Relaxed structures: Mg4IrPtSi2

One point defect at a time was put into Mg4IrPtSi2: Si vacancy (next to 3 Pt); Pt vacancy. The perfect cell has 32 atoms. Its lattice was held, and the atoms relaxed.

A neutral Si vacancy (next to 3 Pt) in Mg4IrPtSi2 (P-6m2), 32-atom cell, relaxed in r2SCAN (VASP):
{"group": "P-6m2", "cell": {"a": 8.444, "c": 8.642}, "sites": [["Ir", "1e", "2/3", "1/3", 0], ["Ir", "3j", 0.1665, 0.333, 0], ["Mg", "2h", "1/3", "2/3", 0.1726], ["Mg", "2i", "2/3", "1/3", 0.3289], ["Mg", "6n", 0.1559, 0.3119, 0.3377], ["Mg", "6n", 0.3368, 0.1684, 0.1634], ["Pt", "1d", "1/3", "2/3", 0.5], ["Pt", "3k", 0.3552, 0.1776, 0.5], ["Si", "1a", 0, 0, 0], ["Si", "3j", 0.002, 0.501, 0], ["Si", "3k", 0.0082, 0.5041, 0.5]]}

A neutral Si vacancy (next to 3 Pt) in Mg4IrPtSi2 (P-6m2), 32-atom cell, relaxed in PBEsol (VASP):
{"group": "P-6m2", "cell": {"a": 8.44, "c": 8.612}, "sites": [["Ir", "1e", "2/3", "1/3", 0], ["Ir", "3j", 0.1665, 0.3329, 0], ["Mg", "2h", "1/3", "2/3", 0.1739], ["Mg", "2i", "2/3", "1/3", 0.3286], ["Mg", "6n", 0.1553, 0.3106, 0.3367], ["Mg", "6n", 0.3375, 0.1687, 0.1642], ["Pt", "1d", "1/3", "2/3", 0.5], ["Pt", "3k", 0.3542, 0.1771, 0.5], ["Si", "1a", 0, 0, 0], ["Si", "3j", 0.0023, 0.5011, 0], ["Si", "3k", 0.0079, 0.504, 0.5]]}

A neutral Pt vacancy in Mg4IrPtSi2 (P-6m2), 32-atom cell, relaxed in r2SCAN (VASP):
{"group": "P-6m2", "cell": {"a": 8.444, "c": 8.642}, "sites": [["Ir", "1a", 0, 0, 0], ["Ir", "3j", 0.5002, 0.0005, 0], ["Mg", "2g", 0, 0, 0.333], ["Mg", "2i", "2/3", "1/3", 0.1575], ["Mg", "6n", 0.1672, 0.3345, 0.1611], ["Mg", "6n", 0.5022, 0.0044, 0.331], ["Pt", "3k", 0.1676, 0.3351, 0.5], ["Si", "1c", "1/3", "2/3", 0], ["Si", "1d", "1/3", "2/3", 0.5], ["Si", "3j", 0.3321, 0.1661, 0], ["Si", "3k", 0.3338, 0.1669, 0.5]]}

A neutral Pt vacancy in Mg4IrPtSi2 (P-6m2), 32-atom cell, relaxed in PBEsol (VASP):
{"group": "P-6m2", "cell": {"a": 8.44, "c": 8.612}, "sites": [["Ir", "1c", "1/3", "2/3", 0], ["Ir", "3j", 0.3327, 0.1664, 0], ["Mg", "2g", 0, 0, 0.1595], ["Mg", "2h", "1/3", "2/3", 0.3323], ["Mg", "6n", 0.3296, 0.1648, 0.3304], ["Mg", "6n", 0.5005, 0.001, 0.1626], ["Pt", "3k", 0.5007, 0.0015, 0.5], ["Si", "1e", "2/3", "1/3", 0], ["Si", "1f", "2/3", "1/3", 0.5], ["Si", "3j", 0.1672, 0.3344, 0], ["Si", "3k", 0.166, 0.332, 0.5]]}
